Relaxed structures: V3Sn

In V3Sn, every Sn atom was replaced by Si, Ge or Pb. Each began in the structure of V3Sn, and the atoms and the lattice relaxed within its symmetry.

V3Si (P63/mmc), spin-polarized, unstable to distortion according to a learned potential, relaxed in r2SCAN (VASP):
{"group": "P6_3/mmc", "cell": {"a": 5.267, "c": 4.36}, "sites": [["Si", "2c", "1/3", "2/3", 0.25], ["V", "6h", 0.1638, 0.3275, 0.75]]}

V3Si (P63/mmc), spin-polarized, unstable to distortion according to a learned potential, relaxed in PBEsol (VASP):
{"group": "P6_3/mmc", "cell": {"a": 5.231, "c": 4.326}, "sites": [["Si", "2c", "1/3", "2/3", 0.25], ["V", "6h", 0.1638, 0.3276, 0.75]]}

V3Ge (P63/mmc), spin-polarized, unstable to distortion according to a learned potential, relaxed in r2SCAN (VASP):
{"group": "P6_3/mmc", "cell": {"a": 5.324, "c": 4.413}, "sites": [["Ge", "2c", "1/3", "2/3", 0.25], ["V", "6h", 0.1609, 0.3218, 0.75]]}

V3Ge (P63/mmc), spin-polarized, unstable to distortion according to a learned potential, relaxed in PBEsol (VASP):
{"group": "P6_3/mmc", "cell": {"a": 5.289, "c": 4.368}, "sites": [["Ge", "2c", "1/3", "2/3", 0.25], ["V", "6h", 0.1604, 0.3207, 0.75]]}

V3Pb (P63/mmc), unstable to distortion according to a learned potential, relaxed in PBEsol (VASP):
{"group": "P6_3/mmc", "cell": {"a": 5.68, "c": 4.493}, "sites": [["Pb", "2c", "1/3", "2/3", 0.25], ["V", "6h", 0.1455, 0.2911, 0.75]]}

V3Pb (P63/mmc), held on the lattice of V3Sn, relaxed in r2SCAN (VASP):
{"group": "P6_3/mmc", "cell": {"a": 5.619, "c": 4.506}, "sites": [["Pb", "2c", "1/3", "2/3", 0.25], ["V", "6h", 0.1477, 0.2955, 0.75]]}

V3Pb (P63/mmc), held on the lattice of V3Sn, relaxed in PBEsol (VASP):
{"group": "P6_3/mmc", "cell": {"a": 5.573, "c": 4.471}, "sites": [["Pb", "2c", "1/3", "2/3", 0.25], ["V", "6h", 0.1478, 0.2956, 0.75]]}
